Crystal record: NaCuBrI (P3m1)

NaCuBrI was derived from AgCuBrI (P3m1; itself made from CuI by substitution) by replacing Ag by Na.

How was it computed?
Our DFT code relaxed the cell in r2SCAN, with our DFT code's soft PAW datasets, plane waves to 500 eV, Gaussian smearing of 0.1 eV. That geometry also served for G0W0@HSE06 (VASP). A copy was also relaxed with PBEsol (our DFT code).

Computing times, on virtual CPUs of a shared Intel Xeon server
Method | k-points | One run
r2SCAN (our DFT code) | 11×11×6 | 2 min on 4 CPUs
PBEsol (our DFT code) | 11×11×6 | 1.9 min on 2 CPUs
TM (VASP) | 11×11×6 | not given
HSE06 (VASP) | 4×4×2 | not given
G0W0@HSE06 (VASP) | 3×3×2 | not given
QSGW (VASP) | 3×3×1 | not given
RPA@r2SCAN (VASP) | n/a | not given
One run is the wall time to compute the 4-atom cell from scratch, at fixed geometry with those k-points, plus any analysis of its bands, orbitals and charges, which differs between methods. Semilocal runs correct the energies, forces and stresses of HSE06 (VASP) for a coarse k-mesh, and a single run's time leaves them out. The RPA's time for a cell covers about twenty starts of its program, on the primitive cell and several k-meshes, which count as one run.

The G0W0@HSE06 gap is rough, as its basis and k-mesh aren't fully converged. Spin-orbit coupling is left out of the properties listed below, though the crystal holds I. The formation energy's elemental references include the Br2 molecule and the I2 molecule.

What does the calculation predict?
Property | r2SCAN | G0W0@HSE06 | PBEsol
Band gap (eV) | 1.82 | 3.35 | 1.35
Formation energy (eV/atom) | −1.011 | n/a | −0.879
Volume per atom (Å³) | 30.92 | n/a | 30.07
Harmonic-mean electron mass (m_e) | 0.247 | n/a | n/a

In r2SCAN the gap is direct; the valence edge is mainly Cu d and I p. QSGW tends to overestimate gaps. The self-consistent QSGW in the program VASP gives a band gap of 4.32 eV. Hartree-Fock in the program VASP has no result, as it failed a test of convergence.

What is known of its stability?
At 0 K, r2SCAN finds no imaginary vibration at the zone centre, though the machine-learned potential PET-OMat-S finds almost no stiffness against one strain. The RPA's numerical error is about 5 meV per atom in a crystal with a clear gap and 15 in one without, or at times three times that, so it doesn't resolve smaller differences. In RPA@r2SCAN (VASP), at the r2SCAN geometry, this crystal's formation energy from the elements is −1.092 eV/atom.

Where are the atoms?
data_NaCuBrI
_symmetry_space_group_name_H-M 'P3m1'
_symmetry_Int_Tables_number 156
_cell_length_a 4.389
_cell_length_b 4.389
_cell_length_c 7.413
_cell_angle_alpha 90
_cell_angle_beta 90
_cell_angle_gamma 120
loop_
_atom_site_label
_atom_site_fract_x
_atom_site_fract_y
_atom_site_fract_z
Cu1 0 0 0.3672
Br1 0 0 0.0309
Na1 0.3333 0.6667 0.8842
I1 0.3333 0.6667 0.4676